Computed properties of Ag4AlGa3O8 (R-3m)

This crystal was built from AgGaO2 (C2/m; itself made from FeO by substitution) by replacing 25% of the Ga by Al in an ordered pattern.

How was it computed?
VASP relaxed the cell in PBEsol, with PBE PAW potentials (O, Al, Ga_d, Ag), a 520 eV cutoff, Gaussian smearing of 0.1 eV. That geometry also served for the hybrid HSEsol (VASP). A copy was also relaxed with the machine-learned potential SevenNet-l3i5.

Computing times, on virtual CPUs of a shared server
Method | k-points | One run
PBEsol (VASP) | 6×6×6 | 2.7 min on 4 CPUs
LAK (VASP) | 6×6×6 | 4.9 min on 6 CPUs
HSEsol (VASP) | 3×3×3 | 11 min on 16 CPUs
SevenNet-l3i5 | n/a | 1.6 s on 1 CPU
One run is the wall time to compute the 16-atom cell from scratch, at fixed geometry with those k-points, plus any analysis of its bands, orbitals and charges, which differs between methods.

Where are the atoms?
The crystal is trigonal (R-3m). Its primitive cell in POSCAR format:
Ag4AlGa3O8
1.0
-4.9407 -2.9624 -1.3846
0 -5.9248 0
-0.0127 2.9624 6.3834
O Al Ga Ag
8 1 3 4
Direct
0.8923 0.8923 0.6616
0.8923 0.377 0.6616
0.377 0.8923 0.6616
0.3875 0.3875 0.6624
0.623 0.1077 0.3384
0.6125 0.6125 0.3376
0.1077 0.1077 0.3384
0.1077 0.623 0.3384
0 0 0.5
0 0.5 0.5
0.5 0 0.5
0.5 0.5 0.5
0 0 0
0 0.5 0
0.5 0 0
0.5 0.5 0

What does the calculation predict?
Property | Method and value
Band gap (eV) | PBEsol gives 0.88, HSEsol gives 2.22
Formation energy (eV/atom) | PBEsol gives −1.507, SevenNet-l3i5 gives −1.414
Volume per atom (Å³) | PBEsol gives 11.69, SevenNet-l3i5 gives 12.25
Bulk modulus (GPa) | PBEsol gives 160, SevenNet-l3i5 gives 142

In PBEsol the gap is direct in this ordered cell; the valence edge is mainly Ag d and O p; the conduction edge is mainly Ag d and O s.

What is known of its stability?
At 0 K, local-orbital WC in the program SIESTA finds no imaginary vibration at the zone centre. Its PBEsol energy of mixing from AgGaO2 and AgAlO2 in the R-3m structure is +5 meV/atom.